Relaxed structures: Cs2NpCl6

In Cs2NpCl6, every Np atom was replaced by Ce or Th. Each began in the structure of Cs2NpCl6, and the atoms and the lattice relaxed within its symmetry.

Cs2NpCl6 (Fm-3m), spin-polarized, relaxed in PBEsol (our DFT code):
{"group": "Fm-3m", "cell": {"a": 10.529}, "sites": [["Cl", "24e", 0, 0, 0.2448], ["Cs", "8c", 0.25, 0.25, 0.25], ["Np", "4a", 0, 0, 0]]}

Cs2NpCl6 (Fm-3m), spin-polarized, relaxed in PBEsol+U (VASP):
{"group": "Fm-3m", "cell": {"a": 10.555}, "sites": [["Cl", "24e", 0, 0, 0.2471], ["Cs", "8c", 0.25, 0.25, 0.25], ["Np", "4a", 0, 0, 0]]}

Cs2NpCl6 (Fm-3m), spin-polarized, relaxed in r2SCAN (our DFT code):
{"group": "Fm-3m", "cell": {"a": 10.699}, "sites": [["Cl", "24e", 0, 0, 0.2438], ["Cs", "8c", 0.25, 0.25, 0.25], ["Np", "4a", 0, 0, 0]]}

Cs2CeCl6 (Fm-3m), relaxed in PBEsol+U (VASP):
{"group": "Fm-3m", "cell": {"a": 10.541}, "sites": [["Ce", "4a", 0, 0, 0], ["Cl", "24e", 0, 0, 0.2468], ["Cs", "8c", 0.25, 0.25, 0.25]]}

Cs2CeCl6 (Fm-3m), relaxed in r2SCAN (our DFT code):
{"group": "Fm-3m", "cell": {"a": 10.704}, "sites": [["Ce", "4a", 0, 0, 0], ["Cl", "24e", 0, 0, 0.2451], ["Cs", "8c", 0.25, 0.25, 0.25]]}

Cs2CeCl6 (Fm-3m), relaxed in PBEsol0 (VASP):
{"group": "Fm-3m", "cell": {"a": 10.552}, "sites": [["Ce", "4a", 0, 0, 0], ["Cl", "24e", 0, 0, 0.2448], ["Cs", "8c", 0.25, 0.25, 0.25]]}

Cs2CeCl6 (Fm-3m), relaxed in HSE06 (VASP):
{"group": "Fm-3m", "cell": {"a": 10.866}, "sites": [["Ce", "4a", 0, 0, 0], ["Cl", "24e", 0, 0, 0.2395], ["Cs", "8c", 0.25, 0.25, 0.25]]}

Cs2ThCl6 (Fm-3m), unstable to distortion according to a learned potential, relaxed in PBEsol (our DFT code):
{"group": "Fm-3m", "cell": {"a": 10.692}, "sites": [["Cl", "24e", 0, 0, 0.2489], ["Cs", "8c", 0.25, 0.25, 0.25], ["Th", "4a", 0, 0, 0]]}

Cs2ThCl6 (Fm-3m), unstable to distortion according to a learned potential, relaxed in PBEsol0 (VASP):
{"group": "Fm-3m", "cell": {"a": 10.694}, "sites": [["Cl", "24e", 0, 0, 0.2487], ["Cs", "8c", 0.25, 0.25, 0.25], ["Th", "4a", 0, 0, 0]]}
